Trigonal TlBiF4 from first principles

TlBiF4 was built from TlAsF4 (C2) by replacing As by Bi.

We optimised the atoms and lattice with plane-wave r2SCAN in our DFT code, keeping the symmetry. We then ran the hybrid HSE06 (our DFT code) on the result. For comparison we relaxed it with PBEsol (our DFT code).

Computing times, on virtual CPUs of a shared Intel Xeon server
Method | k-points | One run
r2SCAN (our DFT code) | 6×6×4 | 60 s on 1 CPU
PBEsol (our DFT code) | 6×6×4 | 38 s on 1 CPU
rSCAN (GPAW) | 6×6×4 | not given
r2SCANh (VASP) | 4×4×2 | not given
HSE06 (our DFT code) | 4×4×2 | 58 s on 1 CPU
HSE06+BSE (VASP) | 6×6×4 | not given
One run is the wall time to compute the 6-atom cell from scratch, at fixed geometry with those k-points, plus any analysis of its bands, orbitals and charges, which differs between methods. The time of a method with +BSE in its name includes its semilocal bands and screening, but not the run whose gap it borrows.

The cell's proportions changed by 41% as it relaxed. Spin-orbit coupling is left out of the properties listed below, though the crystal holds Bi and Tl.

The crystal is trigonal (R-3m). Its primitive cell in JSON:
{"lattice_angstrom": [[3.5873, -2.0719, -0.0933], [3.5873, 2.0719, -0.0933], [-2.1991, 0.0, 7.4581]], "species": ["F", "F", "F", "F", "Bi", "Tl"], "fractional": [[0.6583, 0.5438, 0.8032], [0.4562, 0.3417, 0.1968], [0.2031, 0.0886, 0.4376], [0.9114, 0.7969, 0.5624], [0.5573, 0.4427, 0.5], [0.0573, 0.9427, 0.0]]}

At 0 K, r2SCAN finds no imaginary vibration at the zone centre, though the machine-learned potential SevenNet-l3i5 finds it unstable, with imaginary vibration at the zone centre (down to 77i cm⁻¹).

Band gap (eV): r2SCAN gives 4.36, HSE06 gives 4.99, PBEsol gives 3.80
Formation energy (eV/atom): r2SCAN gives −2.354, PBEsol gives −2.178
Volume per atom (Å³): r2SCAN gives 18.34, PBEsol gives 18.18
Mean static permittivity: PBEsol gives 40.0
Bulk modulus (GPa): PBEsol gives 52
Harmonic-mean electron mass (m_e): r2SCAN gives 0.559, PBEsol gives 0.556

In r2SCAN the valence edge is mainly Tl s and F p; the conduction edge is mainly Tl p and Bi p. In VASP, PBEsol gives a mean static permittivity of 31.0 (while in our DFT code it gives 40.0). Excitons were added by the Bethe-Salpeter equation (HSE06+BSE, in VASP), on PBEsol bands moved rigidly to the gap of HSE06. The equation's k-mesh and limited bands can put its refractive index 5% off, or 10% near the absorption edge. HSE06's gap is often 1 to 3 eV too narrow in a wide-gap crystal, and about 1 eV in a thin film, which puts the excitons too low by as much, and an index up to 15% too high. In HSE06+BSE, the mean refractive index at 589 nm is 2.08.